Relaxed structures: AuIn2

In AuIn2, every Au atom was replaced by Sn, Pt or Bi. Each began in the structure of AuIn2, and the atoms and the lattice relaxed within its symmetry.

AuIn2 (Fm-3m), relaxed in PBE (Quantum ESPRESSO):
{"group": "Fm-3m", "cell": {"a": 6.645}, "sites": [["Au", "4a", 0, 0, 0], ["In", "8c", 0.25, 0.25, 0.25]]}

AuIn2 (Fm-3m), relaxed in MS2 (VASP):
{"group": "Fm-3m", "cell": {"a": 6.518}, "sites": [["Au", "4a", 0, 0, 0], ["In", "8c", 0.25, 0.25, 0.25]]}

AuIn2 (Fm-3m), relaxed in LDA (SIESTA):
{"group": "Fm-3m", "cell": {"a": 6.502}, "sites": [["Au", "4a", 0, 0, 0], ["In", "8c", 0.25, 0.25, 0.25]]}

SnIn2 (Fm-3m), relaxed in PBEsol (VASP):
{"group": "Fm-3m", "cell": {"a": 7.112}, "sites": [["In", "8c", 0.25, 0.25, 0.25], ["Sn", "4a", 0, 0, 0]]}

SnIn2 (Fm-3m), relaxed in PBE (Quantum ESPRESSO):
{"group": "Fm-3m", "cell": {"a": 7.205}, "sites": [["In", "8c", 0.25, 0.25, 0.25], ["Sn", "4a", 0, 0, 0]]}

SnIn2 (Fm-3m), relaxed in MS2 (VASP):
{"group": "Fm-3m", "cell": {"a": 7.103}, "sites": [["In", "8c", 0.25, 0.25, 0.25], ["Sn", "4a", 0, 0, 0]]}

SnIn2 (Fm-3m), relaxed in LDA (SIESTA):
{"group": "Fm-3m", "cell": {"a": 7.053}, "sites": [["In", "8c", 0.25, 0.25, 0.25], ["Sn", "4a", 0, 0, 0]]}

PtIn2 (Fm-3m), relaxed in PBEsol (VASP):
{"group": "Fm-3m", "cell": {"a": 6.372}, "sites": [["In", "8c", 0.25, 0.25, 0.25], ["Pt", "4a", 0, 0, 0]]}

PtIn2 (Fm-3m), relaxed in PBE (Quantum ESPRESSO):
{"group": "Fm-3m", "cell": {"a": 6.44}, "sites": [["In", "8c", 0.25, 0.25, 0.25], ["Pt", "4a", 0, 0, 0]]}

BiIn2 (Fm-3m), relaxed in PBEsol (VASP):
{"group": "Fm-3m", "cell": {"a": 7.368}, "sites": [["Bi", "4a", 0, 0, 0], ["In", "8c", 0.25, 0.25, 0.25]]}

BiIn2 (Fm-3m), relaxed in PBE (Quantum ESPRESSO):
{"group": "Fm-3m", "cell": {"a": 7.47}, "sites": [["Bi", "4a", 0, 0, 0], ["In", "8c", 0.25, 0.25, 0.25]]}

BiIn2 (Fm-3m), relaxed in MS2 (VASP):
{"group": "Fm-3m", "cell": {"a": 7.348}, "sites": [["Bi", "4a", 0, 0, 0], ["In", "8c", 0.25, 0.25, 0.25]]}

BiIn2 (Fm-3m), relaxed in LDA (SIESTA):
{"group": "Fm-3m", "cell": {"a": 7.313}, "sites": [["Bi", "4a", 0, 0, 0], ["In", "8c", 0.25, 0.25, 0.25]]}

BiIn2 (Fm-3m), held on the lattice of AuIn2, relaxed in PBEsol (VASP):
{"group": "Fm-3m", "cell": {"a": 6.545}, "sites": [["Bi", "4a", 0, 0, 0], ["In", "8c", 0.25, 0.25, 0.25]]}

BiIn2 (Fm-3m), held on the lattice of AuIn2, relaxed in PBE (Quantum ESPRESSO):
{"group": "Fm-3m", "cell": {"a": 6.644}, "sites": [["Bi", "4a", 0, 0, 0], ["In", "8c", 0.25, 0.25, 0.25]]}

BiIn2 (Fm-3m), held on the lattice of AuIn2, relaxed in MS2 (VASP):
{"group": "Fm-3m", "cell": {"a": 6.518}, "sites": [["Bi", "4a", 0, 0, 0], ["In", "8c", 0.25, 0.25, 0.25]]}

BiIn2 (Fm-3m), held on the lattice of AuIn2, relaxed in LDA (SIESTA):
{"group": "Fm-3m", "cell": {"a": 6.502}, "sites": [["Bi", "4a", 0, 0, 0], ["In", "8c", 0.25, 0.25, 0.25]]}
